Relaxed structures: Li3NbO4

In Li3NbO4, one Li atom in 12 was replaced by K, Zn or Cd. All runs used one cell of 32 atoms, in which the atoms and the lattice relaxed.

Li3NbO4 (I-43m), relaxed in r2SCAN+D3(BJ):
{"group": "I-43m", "cell": {"a": 8.341}, "sites": [["Li", "24g", 0.1063, 0.3791, 0.3791], ["Nb", "8c", 0.1411, 0.1411, 0.1411], ["O", "8c", 0.1142, 0.1142, 0.8858], ["O", "24g", 0.1233, 0.1233, 0.3642]]}

Li3NbO4 (I-43m), relaxed in HISS:
{"group": "I-43m", "cell": {"a": 8.363}, "sites": [["Li", "24g", 0.1046, 0.379, 0.379], ["Nb", "8c", 0.1403, 0.1403, 0.1403], ["O", "8c", 0.1122, 0.1122, 0.8878], ["O", "24g", 0.1228, 0.1228, 0.361]]}

K substituting for Li in Li3NbO4 (I-43m), 1 in 12, relaxed in HSE06:
32
Lattice="-4.5705 4.4453 4.4453 4.4681 -4.3115 4.2087 4.4681 4.2087 -4.3115" pbc="T T T"
O 3.456 3.004 -1.321
Li 5.511 3.079 -1.307
O 1.045 1.051 -0.862
Li 3.014 1.211 -0.766
O 1.342 5.703 -0.797
Li 3.278 5.017 -0.693
O 7.934 0.719 0.719
K 5.347 0.957 0.957
O 1.045 -0.862 1.051
O 0.742 3.13 1.108
Li 0.964 5.096 1.089
Li 3.014 -0.766 1.211
O 3.484 5.112 1.232
Nb -1.227 7.346 1.237
Nb 0.963 1.306 1.306
O 2.867 1.28 1.28
Li 3.436 3.183 1.308
O 3.456 -1.321 3.004
O 1.412 5.295 3.027
Li 5.511 -1.307 3.079
O 0.742 1.108 3.13
Li 3.436 1.308 3.183
Nb -3.101 3.344 3.344
O 3.672 3.317 3.317
Li 0.568 3.356 3.356
O -1.316 3.718 3.718
Li 3.278 -0.693 5.017
Li 0.964 1.089 5.096
O 3.484 1.232 5.112
O 1.412 3.027 5.295
O 1.342 -0.797 5.703
Nb -1.227 1.237 7.346

K substituting for Li in Li3NbO4 (I-43m), 1 in 12, relaxed in PBEsol:
32
Lattice="-4.5262 4.3767 4.3767 4.4437 -4.2645 4.1827 4.4437 4.1827 -4.2645" pbc="T T T"
O 3.409 3.052 -1.232
Li 1.082 3.106 -1.029
O 1.037 1.029 -0.894
Li 3.066 1.128 -0.908
Li 3.284 5.122 -0.757
O 1.246 5.578 -0.819
O 7.902 0.789 0.789
K 5.307 0.946 0.946
O 1.037 -0.894 1.029
O -0.992 5.453 1.004
Li 3.066 -0.908 1.128
O 0.862 3.119 1.085
Li 3.353 3.185 1.128
Li 0.986 5.098 1.092
O 2.91 1.187 1.187
Nb -1.211 7.287 1.244
Nb 1.029 1.268 1.268
O 1.392 5.253 3.005
O 3.409 -1.232 3.052
Li 1.082 -1.029 3.106
O 0.862 1.085 3.119
Li 3.353 1.128 3.185
Nb -3.146 3.258 3.258
Li 0.681 3.287 3.287
O 3.595 3.291 3.291
O -1.3 3.531 3.531
Li 3.284 -0.757 5.122
Li 0.986 1.092 5.098
O 1.392 3.005 5.253
O -0.992 1.004 5.453
O 1.246 -0.819 5.578
Nb -1.211 1.244 7.287

K substituting for Li in Li3NbO4 (I-43m), 1 in 12, relaxed in r2SCAN:
32
Lattice="-4.5578 4.4107 4.4107 4.465 -4.289 4.1965 4.465 4.1965 -4.289" pbc="T T T"
O 3.437 3.033 -1.261
Li 5.531 3.142 -1.207
O 1.046 1.043 -0.885
Li 3.044 1.166 -0.838
O 1.293 5.624 -0.815
Li 3.29 5.072 -0.732
O 7.933 0.761 0.761
K 5.326 0.941 0.941
O 1.046 -0.885 1.043
O 0.813 3.132 1.094
Li 0.975 5.101 1.092
Li 3.044 -0.838 1.166
O 2.898 1.229 1.229
Li 3.399 3.185 1.201
O 3.476 5.158 1.201
Nb -1.223 7.313 1.247
Nb 1.003 1.287 1.287
O 3.437 -1.261 3.033
O 1.404 5.273 3.01
Li 5.531 -1.207 3.142
O 0.813 1.094 3.132
Li 3.399 1.201 3.185
Nb -3.132 3.291 3.291
Li 0.629 3.32 3.32
O 3.639 3.298 3.298
O -1.309 3.617 3.617
Li 3.29 -0.732 5.072
Li 0.975 1.092 5.101
O 3.476 1.201 5.158
O 1.404 3.01 5.273
O 1.293 -0.815 5.624
Nb -1.223 1.247 7.313

K substituting for Li in Li3NbO4 (I-43m), 1 in 12, relaxed in r2SCAN+D3(BJ):
32
Lattice="-4.5149 4.3342 4.3342 4.4391 -4.2294 4.1551 4.4391 4.1551 -4.2294" pbc="T T T"
O 3.406 3.039 -1.186
Li 1.084 3.149 -1.001
O 1.039 1.022 -0.902
Li 3.068 1.103 -0.922
Li 3.295 5.127 -0.772
O 1.239 5.5 -0.823
O 7.894 0.814 0.814
K 5.273 0.925 0.925
O 1.039 -0.902 1.022
Li 3.328 3.172 1.039
O -0.987 5.391 1.027
Li 3.068 -0.922 1.103
O 0.892 3.109 1.079
Li 0.983 5.067 1.084
O 2.911 1.162 1.162
Nb -1.205 7.222 1.246
Nb 1.042 1.259 1.259
O 3.406 -1.186 3.039
O 1.399 5.223 2.969
Li 1.084 -1.001 3.149
O 0.892 1.079 3.109
Li 3.328 1.039 3.172
Nb -3.149 3.206 3.206
Li 0.706 3.256 3.256
O 3.588 3.264 3.264
O -1.293 3.461 3.461
Li 3.295 -0.772 5.127
Li 0.983 1.084 5.067
O 1.399 2.969 5.223
O -0.987 1.027 5.391
O 1.239 -0.823 5.5
Nb -1.205 1.246 7.222

K substituting for Li in Li3NbO4 (I-43m), 1 in 12, relaxed in HISS:
32
Lattice="-4.5473 4.4206 4.4206 4.4473 -4.291 4.1906 4.4473 4.1906 -4.291" pbc="T T T"
O 3.429 3.004 -1.305
Li 5.5 3.087 -1.267
O 1.035 1.04 -0.86
Li 3.022 1.194 -0.787
O 1.311 5.668 -0.801
Li 3.262 5.015 -0.697
O 7.899 0.724 0.724
K 5.314 0.947 0.947
O 1.035 -0.86 1.04
O 0.755 3.112 1.1
Li 0.961 5.069 1.088
Li 3.022 -0.787 1.194
O 3.463 5.111 1.225
Nb -1.223 7.313 1.233
Nb 0.972 1.296 1.296
O 2.861 1.262 1.262
Li 3.433 3.172 1.258
O 3.429 -1.305 3.004
O 1.404 5.272 3.014
Li 5.5 -1.267 3.087
O 0.755 1.1 3.112
Li 3.433 1.258 3.172
Nb -3.101 3.32 3.32
Li 0.578 3.336 3.336
O 3.646 3.306 3.306
O -1.316 3.675 3.675
Li 3.262 -0.697 5.015
Li 0.961 1.088 5.069
O 3.463 1.225 5.111
O 1.404 3.014 5.272
O 1.311 -0.801 5.668
Nb -1.223 1.233 7.313

Zn substituting for Li in Li3NbO4 (I-43m), 1 in 12, spin-polarized, relaxed in HSE06:
32
Lattice="-4.2084 4.2606 4.2606 4.1908 -4.2197 4.2019 4.1908 4.2019 -4.2197" pbc="T T T"
O 5.105 3.266 -3.177
O 3.147 3.158 -1.175
O 5.358 1.014 -1.011
Li 1.022 3.302 -1.005
Li 3.103 5.256 -0.914
Li 3.201 3.217 0.88
Li 1.007 5.081 0.943
O 5.358 -1.011 1.014
O -0.946 0.977 0.977
O 3.015 1.029 1.029
Zn 5.107 1.093 1.093
O 1.023 3.059 1.071
O 5.207 3.134 1.126
Nb 1.142 1.204 1.204
O 3.132 5.271 1.186
Nb -1.163 7.253 1.232
O 1.023 1.071 3.059
O 5.207 1.126 3.134
O 3.147 -1.175 3.158
Li 3.201 0.88 3.217
Nb -3.012 3.166 3.166
O -1.15 3.234 3.234
Li 0.885 3.211 3.211
Li -0.899 5.265 3.212
O 5.105 -3.177 3.266
Li 1.022 -1.005 3.302
O 3.242 3.328 3.328
Li 1.007 0.943 5.081
Li 3.103 -0.914 5.256
O 3.132 1.186 5.271
Li -0.899 3.212 5.265
Nb -1.163 1.232 7.253

Zn substituting for Li in Li3NbO4 (I-43m), 1 in 12, spin-polarized, relaxed in PBEsol:
32
Lattice="-4.2316 4.1915 4.1915 4.2313 -4.1917 4.1914 4.2313 4.1914 -4.1917" pbc="T T T"
O 5.146 3.175 -3.157
O 3.179 3.15 -1.147
O 5.394 1.03 -0.996
Li 1.031 3.276 -0.982
Li 3.187 3.183 0.904
O 5.394 -0.996 1.03
O -0.937 0.962 0.962
O 3.078 1.016 1.016
O 1.052 3.032 1.045
Li -1.037 3.261 1.032
Li 1.02 5.06 0.96
Nb 1.174 1.133 1.133
Zn 5.127 1.08 1.08
O 5.27 3.132 1.148
O 3.164 5.228 1.13
Nb -1.174 7.184 1.18
O 1.052 1.045 3.032
O 3.179 -1.147 3.15
O 5.27 1.148 3.132
Nb -3.013 3.127 3.127
Li 0.925 3.12 3.12
Li -0.866 5.212 3.138
O 5.146 -3.157 3.175
Li 3.187 0.904 3.183
O -1.143 3.177 3.177
Li 1.031 -0.982 3.276
Li -1.037 1.032 3.261
O 3.289 3.265 3.265
Li 1.02 0.96 5.06
O 3.164 1.13 5.228
Li -0.866 3.138 5.212
Nb -1.174 1.18 7.184

Zn substituting for Li in Li3NbO4 (I-43m), 1 in 12, spin-polarized, relaxed in r2SCAN:
32
Lattice="-4.2372 4.2098 4.2098 4.2325 -4.2044 4.1996 4.2325 4.1996 -4.2044" pbc="T T T"
O 5.143 3.192 -3.158
O 3.176 3.154 -1.153
O 5.396 1.028 -0.999
Li 1.027 3.288 -0.983
Li 3.183 5.234 -0.928
Li 3.203 3.195 0.896
Li 1.016 5.069 0.948
O 5.396 -0.999 1.028
O -0.947 0.967 0.967
O 3.077 1.018 1.018
Nb 1.175 1.147 1.147
Zn 5.139 1.087 1.087
O 1.049 3.04 1.052
O 5.268 3.136 1.141
O 3.16 5.244 1.136
Nb -1.182 7.201 1.194
O 1.049 1.052 3.04
O 5.268 1.141 3.136
Nb -3.014 3.141 3.141
Li 0.916 3.14 3.14
O 5.143 -3.158 3.192
O 3.176 -1.153 3.154
Li 3.203 0.896 3.195
O -1.144 3.191 3.191
Li -0.86 5.223 3.159
Li 1.027 -0.983 3.288
O 3.282 3.28 3.28
Li 1.016 0.948 5.069
Li 3.183 -0.928 5.234
O 3.16 1.136 5.244
Li -0.86 3.159 5.223
Nb -1.182 1.194 7.201

Zn substituting for Li in Li3NbO4 (I-43m), 1 in 12, spin-polarized, relaxed in r2SCAN+D3(BJ):
32
Lattice="-4.2118 4.1846 4.1846 4.2056 -4.1798 4.1736 4.2056 4.1736 -4.1798" pbc="T T T"
O 5.116 3.165 -3.131
O 3.153 3.13 -1.135
O 5.35 1.021 -1.004
Li 1.019 3.27 -0.973
Li 3.165 5.201 -0.921
Li 3.182 3.174 0.893
Li 1.006 5.036 0.945
O 5.35 -1.004 1.021
O -0.949 0.963 0.963
O 3.065 1.014 1.014
O 1.043 3.032 1.047
Nb 1.169 1.142 1.142
Zn 5.113 1.077 1.077
O 5.237 3.121 1.125
O 3.138 5.214 1.115
Nb -1.179 7.15 1.19
O 1.043 1.047 3.032
O 3.153 -1.135 3.13
O 5.237 1.125 3.121
Nb -2.992 3.122 3.122
Li 0.908 3.122 3.122
Li -0.858 5.189 3.142
O 5.116 -3.131 3.165
Li 3.182 0.893 3.174
O -1.124 3.168 3.168
Li 1.019 -0.973 3.27
O 3.255 3.253 3.253
Li 1.006 0.945 5.036
Li 3.165 -0.921 5.201
O 3.138 1.115 5.214
Li -0.858 3.142 5.189
Nb -1.179 1.19 7.15

Zn substituting for Li in Li3NbO4 (I-43m), 1 in 12, spin-polarized, relaxed in HISS:
32
Lattice="-4.1897 4.2597 4.2597 4.1701 -4.2102 4.1903 4.1701 4.1903 -4.2102" pbc="T T T"
O 3.132 3.15 -1.176
O 5.334 1.01 -1.004
Li 1.017 3.305 -1.003
O 0.913 1.032 -0.919
Li 3.087 5.246 -0.896
Li 3.186 3.22 0.864
Li 1.001 5.062 0.94
O 5.334 -1.004 1.01
O 0.913 -0.919 1.032
O -0.94 0.973 0.973
O 2.998 1.029 1.029
Zn 5.066 1.089 1.089
O 1.019 3.055 1.071
O 5.181 3.123 1.119
Nb 1.136 1.212 1.212
O 3.116 5.265 1.196
Nb -1.158 7.246 1.239
O 1.019 1.071 3.055
O 5.181 1.119 3.123
O 3.132 -1.176 3.15
Li 3.186 0.864 3.22
Nb -3 3.159 3.159
O -1.143 3.232 3.232
Li 0.871 3.217 3.217
Li -0.899 5.256 3.212
Li 1.017 -1.003 3.305
O 3.223 3.331 3.331
Li 1.001 0.94 5.062
Li 3.087 -0.896 5.246
O 3.116 1.196 5.265
Li -0.899 3.212 5.256
Nb -1.158 1.239 7.246

Cd substituting for Li in Li3NbO4 (I-43m), 1 in 12, spin-polarized, relaxed in HSE06:
32
Lattice="-4.2904 4.3167 4.3167 4.2497 -4.2613 4.2204 4.2497 4.2204 -4.2613" pbc="T T T"
O 5.162 3.276 -3.21
O 3.188 3.164 -1.21
Li 1.046 3.301 -0.957
Li 3.118 5.31 -0.871
O 1.027 5.418 -0.934
Li 3.242 3.268 0.885
O -0.944 0.96 0.96
O 2.97 1.014 1.014
Li 1.002 5.118 1.021
Cd 5.191 1.077 1.077
O 1.012 3.071 1.083
O -1.063 5.448 1.1
Nb 1.114 1.215 1.215
Nb -1.179 7.29 1.248
O 1.012 1.083 3.071
O 1.183 5.284 3.149
O 3.188 -1.21 3.164
Nb -3.075 3.239 3.239
Li 0.88 3.216 3.216
Li -0.971 5.308 3.222
O 5.162 -3.21 3.276
Li 1.046 -0.957 3.301
Li 3.242 0.885 3.268
O -1.2 3.273 3.273
O 3.29 3.353 3.353
Li 1.002 1.021 5.118
Li 3.118 -0.871 5.31
O 1.183 3.149 5.284
Li -0.971 3.222 5.308
O 1.027 -0.934 5.418
O -1.063 1.1 5.448
Nb -1.179 1.248 7.29

Cd substituting for Li in Li3NbO4 (I-43m), 1 in 12, spin-polarized, relaxed in PBEsol:
32
Lattice="-4.2988 4.2624 4.2624 4.279 -4.2314 4.2119 4.279 4.2119 -4.2314" pbc="T T T"
O 5.186 3.211 -3.184
O 3.209 3.161 -1.177
Li 1.051 3.263 -0.948
Li 3.208 5.276 -0.89
O 1.054 5.443 -0.921
Li 3.205 3.23 0.915
O -0.948 0.955 0.955
O 3.025 1.015 1.015
Li 1.017 5.099 1.026
Cd 5.23 1.077 1.077
O 1.036 3.057 1.064
O -1.066 5.38 1.072
Nb 1.142 1.155 1.155
Nb -1.185 7.237 1.211
O 1.036 1.064 3.057
Li 0.921 3.143 3.143
O 1.186 5.259 3.106
O 5.186 -3.184 3.211
O 3.209 -1.177 3.161
Li 3.205 0.915 3.23
Nb -3.061 3.216 3.216
O -1.183 3.244 3.244
Li -0.908 5.273 3.171
Li 1.051 -0.948 3.263
O 3.322 3.312 3.312
Li 1.017 1.026 5.099
Li 3.208 -0.89 5.276
O 1.186 3.106 5.259
Li -0.908 3.171 5.273
O 1.054 -0.921 5.443
O -1.066 1.072 5.38
Nb -1.185 1.211 7.237

Cd substituting for Li in Li3NbO4 (I-43m), 1 in 12, spin-polarized, relaxed in r2SCAN:
32
Lattice="-4.3085 4.2814 4.2814 4.2816 -4.2485 4.2219 4.2816 4.2219 -4.2485" pbc="T T T"
O 5.185 3.227 -3.188
O 3.207 3.167 -1.186
Li 1.049 3.284 -0.944
Li 3.193 5.293 -0.891
O 1.046 5.443 -0.925
Li 3.226 3.248 0.903
O -0.956 0.958 0.958
O 3.023 1.011 1.011
Li 1.009 5.11 1.02
Cd 5.238 1.081 1.081
O 1.035 3.062 1.069
O -1.073 5.4 1.082
Nb 1.143 1.168 1.168
Nb -1.194 7.254 1.224
O 1.035 1.069 3.062
O 1.182 5.271 3.119
O 5.185 -3.188 3.227
O 3.207 -1.186 3.167
Li 3.226 0.903 3.248
Nb -3.07 3.23 3.23
O -1.188 3.25 3.25
Li 0.918 3.16 3.16
Li -0.907 5.278 3.188
Li 1.049 -0.944 3.284
O 3.313 3.327 3.327
Li 1.009 1.02 5.11
Li 3.193 -0.891 5.293
O 1.182 3.119 5.271
Li -0.907 3.188 5.278
O 1.046 -0.925 5.443
O -1.073 1.082 5.4
Nb -1.194 1.224 7.254

Cd substituting for Li in Li3NbO4 (I-43m), 1 in 12, spin-polarized, relaxed in r2SCAN+D3(BJ):
32
Lattice="-4.2842 4.2529 4.2529 4.257 -4.2218 4.1949 4.257 4.1949 -4.2218" pbc="T T T"
O 5.16 3.197 -3.162
O 3.186 3.145 -1.167
Li 1.042 3.274 -0.936
Li 3.18 5.258 -0.887
O 1.041 5.395 -0.915
Li 3.204 3.227 0.895
O -0.951 0.955 0.955
O 3.012 1.001 1.001
Li 1.002 5.077 1.016
Cd 5.209 1.073 1.073
O 1.031 3.053 1.064
O -1.068 5.352 1.078
Nb 1.138 1.162 1.162
Nb -1.191 7.201 1.219
O 3.186 -1.167 3.145
O 1.031 1.064 3.053
Li 0.91 3.141 3.141
O 1.164 5.238 3.091
O 5.16 -3.162 3.197
Li 3.204 0.895 3.227
Nb -3.049 3.206 3.206
O -1.17 3.221 3.221
Li -0.904 5.24 3.168
Li 1.042 -0.936 3.274
O 3.288 3.297 3.297
Li 1.002 1.016 5.077
O 1.164 3.091 5.238
Li -0.904 3.168 5.24
Li 3.18 -0.887 5.258
O 1.041 -0.915 5.395
O -1.068 1.078 5.352
Nb -1.191 1.219 7.201

Cd substituting for Li in Li3NbO4 (I-43m), 1 in 12, spin-polarized, relaxed in HISS:
32
Lattice="-4.2695 4.3155 4.3155 4.2264 -4.2525 4.209 4.2264 4.209 -4.2525" pbc="T T T"
O 5.138 3.284 -3.215
O 3.173 3.155 -1.212
Li 1.041 3.312 -0.953
Li 3.102 5.3 -0.852
O 1.023 5.397 -0.938
Li 3.225 3.268 0.868
O -0.942 0.953 0.953
O 2.95 1.017 1.017
Li 0.996 5.1 1.019
Cd 5.153 1.072 1.072
O 1.003 3.067 1.082
O -1.058 5.449 1.103
Nb 1.105 1.223 1.223
Nb -1.173 7.282 1.254
O 1.003 1.082 3.067
O 3.173 -1.212 3.155
Nb -3.062 3.227 3.227
Li 0.856 3.222 3.222
Li -0.973 5.3 3.224
O 1.177 5.279 3.155
O 5.138 -3.215 3.284
Li 1.041 -0.953 3.312
Li 3.225 0.868 3.268
O -1.191 3.272 3.272
O 3.271 3.355 3.355
Li 0.996 1.019 5.1
Li 3.102 -0.852 5.3
Li -0.973 3.224 5.3
O 1.177 3.155 5.279
O 1.023 -0.938 5.397
O -1.058 1.103 5.449
Nb -1.173 1.254 7.282
